Crystal record: ZnCdN4F4 (C2/m)

ZnCdN4F4 was modelled from ZnN2F2 (C2/m) by replacing 50% of the Zn by Cd in an ordered pattern.

Method
Structure relaxed by r2SCAN+D3(BJ) in our DFT code. Also run on that structure: TASK (VASP). Relaxed separately: the hybrid HSE06+D3(BJ) (our DFT code).

Computing times, on virtual CPUs of a shared AMD EPYC server
Method | k-points | One run
r2SCAN+D3(BJ) (our DFT code) | 8×5×8 | 69 s on 1 CPU
r2SCAN+D3(BJ) (VASP) | 8×5×8 | not given
r2SCAN (VASP) | 8×5×8 | not given
TASK (VASP) | 8×5×8 | not given
PBE0 (our DFT code) | 5×3×5 | 60 s on 2 CPUs
HSE06+D3(BJ) (our DFT code) | 5×3×5 | 42 s on 2 CPUs
One run is the wall time to compute the 10-atom cell from scratch, at fixed geometry with those k-points, plus any analysis of its bands, orbitals and charges, which differs between methods. Semilocal runs correct the energies, forces and stresses of HSE06+D3(BJ) (our DFT code) for a coarse k-mesh, and a single run's time leaves them out.

HSE06+D3(BJ) (our DFT code): In tests on layered crystals, this functional made a layer's own lattice about 1% too small, and put the layers about 3% too close. TASK is a meta-GGA for band gaps, whose exchange depends strongly on the kinetic energy density, with LDA correlation. The HSE06+D3(BJ) k-mesh is coarse, which can put its gap about 0.05 eV off.

Structure
data_ZnCdN4F4
_symmetry_space_group_name_H-M 'C2/m'
_symmetry_Int_Tables_number 12
_cell_length_a 16.339
_cell_length_b 3.328
_cell_length_c 5.815
_cell_angle_alpha 90
_cell_angle_beta 110.11
_cell_angle_gamma 90
loop_
_atom_site_label
_atom_site_fract_x
_atom_site_fract_y
_atom_site_fract_z
N1 0.2015 0 0.1954
N2 0.2726 0 0.2753
F1 0.5618 0 0.2553
F2 0.0621 0 0.7061
Cd1 0 0 0
Zn1 0 0.5 0.5

Properties
Property | r2SCAN+D3(BJ) | HSE06+D3(BJ) | TASK
Band gap (eV) | 4.91 | 6.58 | 6.18
Formation energy (eV/atom) | −1.458 | −1.366 | n/a
Volume per atom (Å³) | 14.85 | 15.31 | n/a
Harmonic-mean electron mass (m_e) | 0.813 | 0.792 | 3.230

In r2SCAN+D3(BJ) the gap is direct in this ordered cell; the valence edge is mainly F p and Zn d; the conduction edge is mainly Cd s and Zn s. Local-orbital PBEsol+D3(BJ) in the program SIESTA disagrees on the volume per atom, giving 13.58 Å³. The machine-learned potential SevenNet-0+D3(BJ) has no result, as it relaxes the crystal to another structure.

Stability
At 0 K, r2SCAN+D3(BJ) finds no imaginary vibration at the zone centre, though local-orbital PBEsol+D3(BJ) in the program SIESTA finds it unstable against strain. Its r2SCAN+D3(BJ) energy of mixing from ZnN2F2 and CdN2F2 in the C2/m structure is +8 meV/atom.